Relaxed structures: NbO

The amount of Li in NbO was varied, by putting it in place of one Nb atom in cells of 24 and 12 atoms. In each cell the atoms and the lattice relaxed.

NbO (Pm-3m), relaxed in LDA (our DFT code):
{"group": "Pm-3m", "cell": {"a": 4.163}, "sites": [["Nb", "3c", 0, 0.5, 0.5], ["O", "3d", 0, 0, 0.5]]}

Li substituting for Nb in NbO (Pm-3m), 8.33% Li, relaxed in r2SCAN (our DFT code):
{"group": "I4/mmm", "cell": {"a": 8.439, "c": 8.314}, "sites": [["Li", "2b", 0, 0, 0.5], ["Nb", "2a", 0, 0, 0], ["Nb", "4c", 0, 0.5, 0], ["Nb", "16n", 0, 0.2556, 0.2531], ["O", "8f", 0.25, 0.25, 0.25], ["O", "8i", 0, 0.2499, 0], ["O", "8j", 0, 0.2491, 0.5]]}

Li substituting for Nb in NbO (Pm-3m), 8.33% Li, relaxed in PBEsol (VASP):
{"group": "I4/mmm", "cell": {"a": 8.375, "c": 8.272}, "sites": [["Li", "2b", 0, 0, 0.5], ["Nb", "2a", 0, 0, 0], ["Nb", "4c", 0, 0.5, 0], ["Nb", "16n", 0, 0.2543, 0.2531], ["O", "8f", 0.25, 0.25, 0.25], ["O", "8i", 0, 0.25, 0], ["O", "8j", 0, 0.2493, 0.5]]}

Li substituting for Nb in NbO (Pm-3m), 8.33% Li, relaxed in LDA (our DFT code):
{"group": "I4/mmm", "cell": {"a": 8.318, "c": 8.225}, "sites": [["Li", "2b", 0, 0, 0.5], ["Nb", "2a", 0, 0, 0], ["Nb", "4c", 0, 0.5, 0], ["Nb", "16n", 0, 0.2539, 0.2532], ["O", "8f", 0.25, 0.25, 0.25], ["O", "8i", 0, 0.2501, 0], ["O", "8j", 0, 0.2487, 0.5]]}

Li substituting for Nb in NbO (Pm-3m), 8.33% Li, relaxed in HSE06 (our DFT code):
{"group": "I4/mmm", "cell": {"a": 8.405, "c": 8.261}, "sites": [["Li", "2b", 0, 0, 0.5], ["Nb", "2a", 0, 0, 0], ["Nb", "4c", 0, 0.5, 0], ["Nb", "16n", 0, 0.256, 0.253], ["O", "8f", 0.25, 0.25, 0.25], ["O", "8i", 0, 0.2501, 0], ["O", "8j", 0, 0.2493, 0.5]]}

Li substituting for Nb in NbO (Pm-3m), 16.7% Li, relaxed in r2SCAN (our DFT code):
{"group": "I4/mmm", "cell": {"a": 5.95, "c": 8.215}, "sites": [["Li", "2b", 0, 0, 0.5], ["Nb", "2a", 0, 0, 0], ["Nb", "8f", 0.25, 0.25, 0.25], ["O", "4d", 0, 0.5, 0.25], ["O", "8h", 0.2497, 0.2497, 0.5]]}

Li substituting for Nb in NbO (Pm-3m), 16.7% Li, relaxed in PBEsol (VASP):
{"group": "I4/mmm", "cell": {"a": 5.91, "c": 8.175}, "sites": [["Li", "2b", 0, 0, 0.5], ["Nb", "2a", 0, 0, 0], ["Nb", "8f", 0.25, 0.25, 0.25], ["O", "4d", 0, 0.5, 0.25], ["O", "8h", 0.2497, 0.2497, 0.5]]}

Li substituting for Nb in NbO (Pm-3m), 16.7% Li, relaxed in LDA (our DFT code):
{"group": "I4/mmm", "cell": {"a": 5.865, "c": 8.132}, "sites": [["Li", "2b", 0, 0, 0.5], ["Nb", "2a", 0, 0, 0], ["Nb", "8f", 0.25, 0.25, 0.25], ["O", "4d", 0, 0.5, 0.25], ["O", "8h", 0.2491, 0.2491, 0.5]]}

Li substituting for Nb in NbO (Pm-3m), 16.7% Li, relaxed in HSE06 (our DFT code):
{"group": "I4/mmm", "cell": {"a": 5.926, "c": 8.165}, "sites": [["Li", "2b", 0, 0, 0.5], ["Nb", "2a", 0, 0, 0], ["Nb", "8f", 0.25, 0.25, 0.25], ["O", "4d", 0, 0.5, 0.25], ["O", "8h", 0.25, 0.25, 0.5]]}
